Relaxed structures: Al2B4N5As

In Al2B4N5As, every Al atom was replaced by Ga or In. Each began in the structure of Al2B4N5As, and the atoms and the lattice relaxed within its symmetry.

Al2B4N5As (Cm), unstable to distortion according to a learned potential, relaxed in r2SCAN+rVV10:
{"group": "Cm", "cell": {"a": 14.512, "b": 2.597, "c": 8.564, "beta": 112.31}, "sites": [["Al", "2a", 0.3815, 0.5, 0.7695], ["Al", "2a", 0.4792, 0, 0.3752], ["As", "2a", 0.4824, 0.5, 0.1102], ["B", "2a", 0.0509, 0.5, 0.7416], ["B", "2a", 0.1351, 0, 0.201], ["B", "2a", 0.2007, 0, 0.7336], ["B", "2a", 0.2944, 0.5, 0.3012], ["N", "2a", 0.0013, 0, 0.7415], ["N", "2a", 0.1493, 0.5, 0.7348], ["N", "2a", 0.1843, 0.5, 0.2326], ["N", "2a", 0.2968, 0, 0.7293], ["N", "2a", 0.3442, 0, 0.3296]]}

Ga2B4N5As (Cm), unstable to distortion according to a learned potential, relaxed in rVV10:
{"group": "Cm", "cell": {"a": 14.777, "b": 2.597, "c": 9.211, "beta": 114.16}, "sites": [["As", "2a", 0.4755, 0.5, 0.1022], ["B", "2a", 0.0575, 0.5, 0.7522], ["B", "2a", 0.13, 0, 0.1933], ["B", "2a", 0.2015, 0, 0.7346], ["B", "2a", 0.2906, 0.5, 0.2971], ["Ga", "2a", 0.3873, 0.5, 0.7727], ["Ga", "2a", 0.4829, 0, 0.387], ["N", "2a", 0.0101, 0, 0.7531], ["N", "2a", 0.1537, 0.5, 0.7426], ["N", "2a", 0.1796, 0.5, 0.2255], ["N", "2a", 0.2916, 0, 0.713], ["N", "2a", 0.3398, 0, 0.3266]]}

In2B4N5As (Cm), unstable to distortion according to a learned potential, relaxed in rVV10:
{"group": "Cm", "cell": {"a": 15.396, "b": 2.624, "c": 9.992, "beta": 116.88}, "sites": [["As", "2a", 0.4654, 0.5, 0.1031], ["B", "2a", 0.0759, 0.5, 0.7555], ["B", "2a", 0.1177, 0, 0.1935], ["B", "2a", 0.2066, 0, 0.7183], ["B", "2a", 0.2756, 0.5, 0.2996], ["In", "2a", 0.4077, 0.5, 0.7998], ["In", "2a", 0.4792, 0, 0.4021], ["N", "2a", 0.0335, 0, 0.7605], ["N", "2a", 0.1638, 0.5, 0.7325], ["N", "2a", 0.1655, 0.5, 0.2253], ["N", "2a", 0.2863, 0, 0.68], ["N", "2a", 0.3227, 0, 0.3296]]}
